Monoclinic In4Te5S from first principles

In4Te5S was derived from In2S3 (Imm2) by replacing 83.3% of the S by Te in an ordered pattern.

The DFT code relaxed the cell in PBEsol, with the DFT code's soft PAW datasets, plane waves to 420 eV, Gaussian smearing of 0.02 eV.

Computing times, on virtual CPUs of a shared Intel Xeon (Granite Rapids) server
Method | k-points | One run
PBEsol | 4×4×4 | 3.1 min on 1 CPU
One run is the wall time to compute the 10-atom cell from scratch, at fixed geometry with those k-points, plus any analysis of its bands, orbitals and charges, which differs between methods.

Spin-orbit coupling is left out of the properties listed below, though the crystal holds Te. The formation energy's elemental references include the S8 molecule.

data_In4Te5S
_symmetry_space_group_name_H-M 'Cm'
_symmetry_Int_Tables_number 8
_cell_length_a 7.49
_cell_length_b 12.826
_cell_length_c 7.464
_cell_angle_alpha 90
_cell_angle_beta 108.95
_cell_angle_gamma 90
loop_
_atom_site_label
_atom_site_fract_x
_atom_site_fract_y
_atom_site_fract_z
Te1 0.1109 0.3592 0.8951
Te2 0.1086 0.1507 0.3922
Te3 0.1501 0 0.8413
S1 0.6231 0 0.3643
In1 0.0106 0.3496 0.4935
In2 0.0082 0.1616 0.9915

At 0 K, PBEsol finds no imaginary vibration at the zone centre. Its PBEsol energy of mixing from In2S3 and In2Te3 in the Imm2 structure is +10 meV/atom.

Band gap (eV): PBEsol gives 0.44
Formation energy (eV/atom): PBEsol gives −0.290
Volume per atom (Å³): PBEsol gives 33.91
Bulk modulus (GPa): PBEsol gives 22
Harmonic-mean electron mass (m_e): PBEsol gives 0.089
Shear modulus (GPa): PBEsol gives 12
Debye temperature from elasticity (K): PBEsol gives 152

In PBEsol the gap is nearly direct in this ordered cell; the valence edge is mainly Te p; the conduction edge is mainly In s and Te p.